Computed properties of TaSi4C5 (R3m)

This crystal was built from SnSi4C5 (R3m; itself made from SiC by substitution) by replacing Sn by Ta.

PBE: plane-wave DFT, gave the structure
PET-OMAD-S: machine-learned potential, relaxed for itself

Computing times, on virtual CPUs of a shared Intel Xeon (Granite Rapids) server
Method | k-points | One run
PBE | 11×11×11 | 2.2 min on 1 CPU
r2SCAN | 11×11×11 | 1.8 min on 1 CPU
PET-OMAD-S | n/a | under 1 s on 1 CPU
One run is the wall time to compute the 10-atom cell from scratch, at fixed geometry with those k-points, plus any analysis of its bands, orbitals and charges, which differs between methods.

The density of states is a broadened average over interpolated bands, and can be 20% or more from the value at the Fermi level itself. The formation energy's elemental references include diamond-cubic C.

The crystal is trigonal (R3m). Its primitive cell in extended XYZ format, in Å:
10
Lattice="1.571 -2.721 0 3.1419 0 0 -1.571 0.907 13.1851" pbc="T T T"
C 0 0 5.027
C 1.571 -0.907 2.522
C 1.571 -0.907 10.663
C 3.142 -1.814 8.143
C 3.142 -1.814 13.177
Si 0 0 3.127
Si 1.571 -0.907 0.603
Si 1.571 -0.907 8.729
Si 3.142 -1.814 11.26
Ta 3.142 -1.814 5.971

Method | Formation energy (eV/atom) | Volume per atom (Å³) | Bulk modulus (GPa) | Density of states at E_F (states/eV per atom)
PBE | −0.109 | 11.27 | n/a | 0.27
PET-OMAD-S | −0.114 | 11.09 | 209 | n/a

It has no band gap in PBE, and the states at the Fermi level are mainly Ta d.

At 0 K, PET-OMAD-S finds no imaginary vibration in a supercell of 40 atoms.